Relaxed structures: SrFeCO2

In SrFeCO2, the spins of the Fe atoms were started parallel, alternating in sign from one plane of Fe to the next, or absent. The atoms, the lattice and the sizes of the moments relaxed in each state.

SrFeCO2 (P4/mmm), spins alternating (001) planes, relaxed in PBE:
{"group": "P4/mmm", "cell": {"a": 4.039, "c": 3.625}, "sites": [["C", "1c", 0.5, 0.5, 0], ["Fe", "1d", 0.5, 0.5, 0.5], ["O", "2e", 0, 0.5, 0.5], ["Sr", "1a", 0, 0, 0]]}

SrFeCO2 (started in P4/mmm), spins alternating (100) planes, relaxed in PBE:
{"group": "Pmmm", "cell": {"a": 3.635, "b": 4.028, "c": 4.063}, "sites": [["C", "1g", 0, 0.5, 0.5], ["Fe", "1h", 0.5, 0.5, 0.5], ["O", "1d", 0.5, 0, 0.5], ["O", "1f", 0.5, 0.5, 0], ["Sr", "1a", 0, 0, 0]]}

SrFeCO2 (P4/mmm), spins alternating (110) planes, relaxed in PBE:
{"group": "P4/mmm", "cell": {"a": 4.047, "c": 3.624}, "sites": [["C", "1c", 0.5, 0.5, 0], ["Fe", "1d", 0.5, 0.5, 0.5], ["O", "2e", 0, 0.5, 0.5], ["Sr", "1a", 0, 0, 0]]}

SrFeCO2 (P4/mmm), no spin, relaxed in PBE:
{"group": "P4/mmm", "cell": {"a": 4.024, "c": 3.58}, "sites": [["C", "1c", 0.5, 0.5, 0], ["Fe", "1d", 0.5, 0.5, 0.5], ["O", "2e", 0, 0.5, 0.5], ["Sr", "1a", 0, 0, 0]]}
